Orthorhombic HfZr2SiO8 from first principles

HfZr2SiO8 was modelled from Sn3SiO8 (Imm2; itself made from SnO2 by substitution) by replacing 33.3% of the Sn by Hf in an ordered pattern, then rearranging the Si and Sn atoms into a pattern of space group Pmmn, then replacing Sn by Zr.

How was it computed?
r2SCAN: meta-GGA DFT (VASP), gave the structure
HSE06: hybrid DFT (VASP), at the r2SCAN geometry
PBEsol: plane-wave DFT (GPAW), relaxed for itself
MACE-MPA-0: machine-learned potential, relaxed for itself

Computing times, on virtual CPUs of a shared Intel Xeon server
Method | k-points | One run
r2SCAN (VASP) | 3×3×3 | not given
PBEsol (GPAW) | 3×3×3 | 5.7 min on 8 CPUs
TPSS (VASP) | 3×3×3 | not given
HSE06 (VASP) | 2×2×2 | not given
MACE-MPA-0 | n/a | 1.1 s on 1 CPU
One run is the wall time to compute the 24-atom cell from scratch, at fixed geometry with those k-points, plus any analysis of its bands, orbitals and charges, which differs between methods.

Optical values are for the mean permittivity over polarisations, from direct transitions, broadened by 0.1 eV or more, and lack excitons, local fields and phonons. They have a k-mesh of their own (6×6×6), which can leave them a few per cent off. For HSE06 they come from the transitions of r2SCAN, all moved by the difference between the direct gaps, which can jump by a few tenths of an eV where that gap changes its k-point or its bands. The onset of absorption is not the band gap. In tests on known crystals, it was typically 23% too low in PBEsol and 8% too low in r2SCAN, but 9% too high with the hybrid HSE06. In tests on transparent crystals, the index at 589 nm was typically 11% too high in PBEsol and 6% too high in r2SCAN, and 3 or 4% off with the hybrid HSE06. In tests on known crystals, the index and extinction at 193 nm were typically 0.1 off, and at times 0.6. A method whose gap is too narrow can find absorption in a crystal that is really transparent at that wavelength.

Where are the atoms?
Orthorhombic, Pmmn (No. 59, origin choice 1), with a = 6.601 Å, b = 6.627 Å, c = 6.240 Å
O 4e (0, 0.308, 0.995), 4e (0, 0.280, 0.501), 4f (0.184, 0, 0.282), 4f (0.183, 0, 0.717)
Zr 2b (0, 1/2, 0.260), 2a (0, 0, 0.000)
Hf 2b (1/2, 0, 0.263)
Si 2a (0, 0, 0.501)

Hf has 6 O at 2.05 to 2.09 Å; Zr has 6 O at 2.04 to 2.14 Å; Si has 6 O at 1.81 to 1.85 Å.

What does the calculation predict?
Property | r2SCAN | HSE06 | PBEsol | MACE-MPA-0
Band gap (eV) | 3.09 | 4.19 | 2.56 | n/a
Formation energy (eV/atom) | −3.461 | n/a | −3.199 | −3.266
Volume per atom (Å³) | 11.37 | n/a | 11.35 | 11.71
Onset of strong absorption (10 per μm), in eV | 4.55 | 5.59 | 4.09 | n/a
Reflectance at 589 nm (%) | 13.4 | 11.7 | 14.9 | n/a
Refractive index at 589 nm | 2.15 | 2.04 | 2.25 | n/a
Extinction coefficient at 193 nm | 0.94 | 0.58 | 1.05 | n/a

In r2SCAN the gap is direct; the valence edge is mainly O p; the conduction edge is mainly Zr d.